Computed properties of NbMoSe2S2 (P-6m2)

This crystal was built from WMoSe4 (P-6m2; itself made from WSe2 by substitution) by replacing 50% of the Se by S in an ordered pattern, then replacing W by Nb, then rearranging the S and Se atoms into a pattern of space group P-6m2.

Method
We optimised the atoms and lattice with plane-wave PBE+D3(BJ) in VASP, keeping the symmetry.

Computing times, on virtual CPUs of a shared Intel Xeon (Granite Rapids) server
Method | k-points | One run
PBE+D3(BJ) (VASP) | 12×12×2 | not given
r2SCAN+D3(BJ)-ATM+SOC (our DFT code) | 12×12×2 | 16 min on 2 CPUs
One run is the wall time to compute the 12-atom cell from scratch, at fixed geometry with those k-points, plus any analysis of its bands, orbitals and charges, which differs between methods.

The density of states is a broadened average over interpolated bands, and can be 20% or more from the value at the Fermi level itself. The formation energy's elemental references include the S8 molecule.

Structure
The crystal is hexagonal (P-6m2). Its primitive cell in fractional coordinates:
a, b, c = 3.283, 3.283, 24.607 Å; α, β, γ = 90°, 90°, 120°
S 0.3333 0.6667 0.3139
S 0.6667 0.3333 0.5672
S 0.3333 0.6667 0.1903
S 0.6667 0.3333 0.937
Se 0.3333 0.6667 0.8201
Se 0.6667 0.3333 0.0712
Se 0.3333 0.6667 0.6842
Se 0.6667 0.3333 0.433
Mo 0.6667 0.3333 0.2521
Mo 0.6667 0.3333 0.7521
Nb 0.3333 0.6667 0.9998
Nb 0.3333 0.6667 0.5044

Properties
Property | PBE+D3(BJ)
Formation energy (eV/atom) | −0.906
Volume per atom (Å³) | 19.15
Density of states within 0.4 eV of E_F (states/eV per atom) | 0.40

It has no band gap in PBE+D3(BJ), and the states at the Fermi level are mainly Nb d. The tight-binding model GFN1-xTB disagrees on the density of states within 0.4 eV of E_F, giving 0.55 states/eV per atom.

Stability
In PBE+D3(BJ) another ordering, of space group P3m1, lies 12 meV/atom lower.